Relaxed structures: Ni2PtPd

In Ni2PtPd, every Pd atom was replaced by Mn or Co. Each began in the structure of Ni2PtPd, and the atoms and the lattice relaxed within its symmetry.

Ni2PtPd (P4/mmm), spin-polarized, relaxed in optB88-vdW (VASP):
{"group": "P4/mmm", "cell": {"a": 3.841, "c": 3.606}, "sites": [["Ni", "2e", 0, 0.5, 0.5], ["Pd", "1a", 0, 0, 0], ["Pt", "1c", 0.5, 0.5, 0]]}

Ni2PtPd (P4/mmm), spin-polarized, relaxed in SOGGA (VASP):
{"group": "P4/mmm", "cell": {"a": 3.761, "c": 3.554}, "sites": [["Ni", "2e", 0, 0.5, 0.5], ["Pd", "1a", 0, 0, 0], ["Pt", "1c", 0.5, 0.5, 0]]}

Ni2PtMn (P4/mmm), spin-polarized, relaxed in optB88-vdW (VASP):
{"group": "P4/mmm", "cell": {"a": 3.693, "c": 3.707}, "sites": [["Mn", "1a", 0, 0, 0], ["Ni", "2e", 0, 0.5, 0.5], ["Pt", "1c", 0.5, 0.5, 0]]}

Ni2PtMn (P4/mmm), spin-polarized, relaxed in SOGGA (VASP):
{"group": "P4/mmm", "cell": {"a": 3.633, "c": 3.631}, "sites": [["Mn", "1a", 0, 0, 0], ["Ni", "2e", 0, 0.5, 0.5], ["Pt", "1c", 0.5, 0.5, 0]]}

Ni2PtMn (P4/mmm), spin-polarized, relaxed in HSE06 (our DFT code):
{"group": "P4/mmm", "cell": {"a": 3.688, "c": 3.921}, "sites": [["Mn", "1a", 0, 0, 0], ["Ni", "2e", 0, 0.5, 0.5], ["Pt", "1c", 0.5, 0.5, 0]]}

Ni2PtCo (P4/mmm), spin-polarized, relaxed in optB88-vdW (VASP):
{"group": "P4/mmm", "cell": {"a": 3.649, "c": 3.665}, "sites": [["Co", "1a", 0, 0, 0], ["Ni", "2e", 0, 0.5, 0.5], ["Pt", "1c", 0.5, 0.5, 0]]}

Ni2PtCo (P4/mmm), spin-polarized, relaxed in SOGGA (VASP):
{"group": "P4/mmm", "cell": {"a": 3.587, "c": 3.602}, "sites": [["Co", "1a", 0, 0, 0], ["Ni", "2e", 0, 0.5, 0.5], ["Pt", "1c", 0.5, 0.5, 0]]}

Ni2PtMn (P4/mmm), held on the lattice of Ni2PtPd, spin-polarized, relaxed in r2SCAN (our DFT code):
{"group": "P4/mmm", "cell": {"a": 3.829, "c": 3.548}, "sites": [["Mn", "1a", 0, 0, 0], ["Ni", "2e", 0, 0.5, 0.5], ["Pt", "1c", 0.5, 0.5, 0]]}

Ni2PtMn (P4/mmm), held on the lattice of Ni2PtPd, spin-polarized, relaxed in PBEsol (our DFT code):
{"group": "P4/mmm", "cell": {"a": 3.777, "c": 3.567}, "sites": [["Mn", "1a", 0, 0, 0], ["Ni", "2e", 0, 0.5, 0.5], ["Pt", "1c", 0.5, 0.5, 0]]}

Ni2PtMn (P4/mmm), held on the lattice of Ni2PtPd, spin-polarized, relaxed in optB88-vdW (VASP):
{"group": "P4/mmm", "cell": {"a": 3.841, "c": 3.606}, "sites": [["Mn", "1a", 0, 0, 0], ["Ni", "2e", 0, 0.5, 0.5], ["Pt", "1c", 0.5, 0.5, 0]]}

Ni2PtMn (P4/mmm), held on the lattice of Ni2PtPd, spin-polarized, relaxed in SOGGA (VASP):
{"group": "P4/mmm", "cell": {"a": 3.761, "c": 3.554}, "sites": [["Mn", "1a", 0, 0, 0], ["Ni", "2e", 0, 0.5, 0.5], ["Pt", "1c", 0.5, 0.5, 0]]}
